Relaxed structures: LaPdGaAl2

Films of LaPdGaAl2 were cut with (010) or (100) faces. Each has the bulk's composition, and bare surfaces. Indices refer to the conventional cell of the ordered crystal (Imm2). On the tetragonal axes of the simpler crystal in which Al and Pd aren't told apart, (010) is of the type {100} and (100) is of the type {100}. The in-plane lattice was held at the bulk's, and all atoms relaxed.

LaPdGaAl2 (Imm2), relaxed in PBEsol:
{"group": "Imm2", "cell": {"a": 4.302, "b": 4.373, "c": 10.55}, "sites": [["Al", "2a", 0, 0, 0.4072], ["Al", "2b", 0, 0.5, 0.2543], ["Ga", "2b", 0, 0.5, 0.7567], ["La", "2a", 0, 0, 0.0014], ["Pd", "2a", 0, 0, 0.6384]]}

LaPdGaAl2 (Imm2), relaxed in r2SCAN+SOC:
{"group": "Imm2", "cell": {"a": 4.325, "b": 4.404, "c": 10.642}, "sites": [["Al", "2a", 0, 0, 0.4063], ["Al", "2b", 0, 0.5, 0.2544], ["Ga", "2b", 0, 0.5, 0.757], ["La", "2a", 0, 0, 0.0019], ["Pd", "2a", 0, 0, 0.6383]]}

The (010) surface of LaPdGaAl2 (Imm2), 8.7 Å film, relaxed in r2SCAN:
20
Lattice="10.6445 0 0 0 4.3256 0 0 0 19.5593" pbc="T T F"
Al 1.217 2.163 6.392
Ga 2.666 0 6.468
Al 7.912 0 6.514
La 5.172 2.163 6.535
Pd 9.256 2.163 6.54
La 10.585 0 8.572
Ga 7.813 2.163 8.638
Pd 3.831 0 8.738
Al 6.264 0 8.685
Al 2.594 2.163 8.764
Al 7.917 0 10.795
Pd 9.153 2.163 10.821
Ga 2.491 0 10.921
Al 0.942 2.163 10.875
La 5.263 2.163 10.988
Pd 3.934 0 13.019
La 10.495 0 13.024
Al 2.59 2.163 13.045
Ga 7.988 2.163 13.092
Al 6.539 0 13.167

The (010) surface of LaPdGaAl2 (Imm2), 8.7 Å film, relaxed in PBEsol:
20
Lattice="10.5498 0 0 0 4.3018 0 0 0 19.5593" pbc="T T F"
Al 1.172 2.151 6.398
Ga 2.658 0 6.471
Al 7.851 0 6.528
La 5.157 2.151 6.584
Pd 9.168 2.151 6.578
La 10.489 0 8.592
Pd 3.791 0 8.731
Al 6.206 0 8.703
Ga 7.738 2.151 8.669
Al 2.569 2.151 8.751
Al 7.844 0 10.808
Pd 9.066 2.151 10.828
Ga 2.463 0 10.89
Al 0.931 2.151 10.856
La 5.215 2.151 10.967
Pd 3.893 0 12.981
La 10.431 0 12.975
Al 2.576 2.151 13.031
Ga 7.933 2.151 13.088
Al 6.447 0 13.161

The (010) surface of LaPdGaAl2 (Imm2), 8.7 Å film, relaxed in r2SCAN+SOC:
20
Lattice="10.643 0 0 0 4.3248 0 0 0 19.5593" pbc="T T F"
Al 1.215 2.162 6.391
Ga 2.665 0 6.467
Al 7.91 0 6.513
La 5.173 2.162 6.536
Pd 9.255 2.162 6.54
La 10.583 0 8.572
Ga 7.813 2.162 8.639
Pd 3.83 0 8.737
Al 6.264 0 8.685
Al 2.594 2.162 8.763
Al 7.915 0 10.796
Pd 9.152 2.162 10.822
Ga 2.491 0 10.92
Al 0.942 2.162 10.874
La 5.261 2.162 10.987
Pd 3.933 0 13.019
La 10.494 0 13.023
Al 2.589 2.162 13.047
Ga 7.987 2.162 13.092
Al 6.537 0 13.168

The (100) surface of LaPdGaAl2 (Imm2), 8.6 Å film, relaxed in r2SCAN:
20
Lattice="4.4043 0 0 0 10.6445 0 0 0 19.4534" pbc="T T F"
Al 2.202 1.126 6.377
Al 0 2.628 6.43
Ga 0 7.881 6.545
La 2.202 5.316 6.582
Pd 2.202 9.175 6.583
La 0 10.593 8.53
Pd 0 3.848 8.596
Ga 2.202 2.572 8.679
Al 0 6.291 8.7
Al 2.202 7.88 8.692
Al 2.202 0.969 10.754
Al 0 2.558 10.761
Ga 0 7.894 10.775
La 2.202 5.271 10.923
Pd 2.202 9.17 10.857
Ga 2.202 2.558 12.908
Pd 0 3.852 12.87
La 0 10.638 12.871
Al 2.202 7.95 13.023
Al 0 6.448 13.076

The (100) surface of LaPdGaAl2 (Imm2), 8.6 Å film, relaxed in PBEsol:
20
Lattice="4.3729 0 0 0 10.5498 0 0 0 19.4534" pbc="T T F"
Al 2.186 1.08 6.379
Al 0 2.617 6.421
La 2.186 5.283 6.622
Ga 0 7.814 6.564
Pd 2.186 9.086 6.607
La 0 10.501 8.54
Pd 0 3.815 8.583
Ga 2.186 2.554 8.658
Al 0 6.234 8.725
Al 2.186 7.816 8.721
Al 2.186 0.959 10.728
Al 0 2.541 10.732
Ga 0 7.829 10.796
La 2.186 5.226 10.913
Pd 2.186 9.09 10.87
La 0 0.008 12.832
Pd 0 3.811 12.846
Ga 2.186 2.539 12.889
Al 2.186 7.892 13.033
Al 0 6.355 13.074

The (100) surface of LaPdGaAl2 (Imm2), 8.6 Å film, relaxed in r2SCAN+SOC:
20
Lattice="4.4045 0 0 0 10.643 0 0 0 19.4534" pbc="T T F"
Al 2.202 1.124 6.377
Al 0 2.627 6.429
Ga 0 7.879 6.545
La 2.202 5.315 6.583
Pd 2.202 9.173 6.583
La 0 10.592 8.531
Pd 0 3.848 8.595
Ga 2.202 2.572 8.678
Al 0 6.291 8.7
Al 2.202 7.88 8.693
Al 2.202 0.969 10.753
Al 0 2.559 10.76
Ga 0 7.894 10.775
La 2.202 5.27 10.923
Pd 2.202 9.169 10.858
Ga 2.202 2.558 12.908
Pd 0 3.851 12.87
La 0 10.637 12.87
Al 2.202 7.949 13.024
Al 0 6.446 13.076
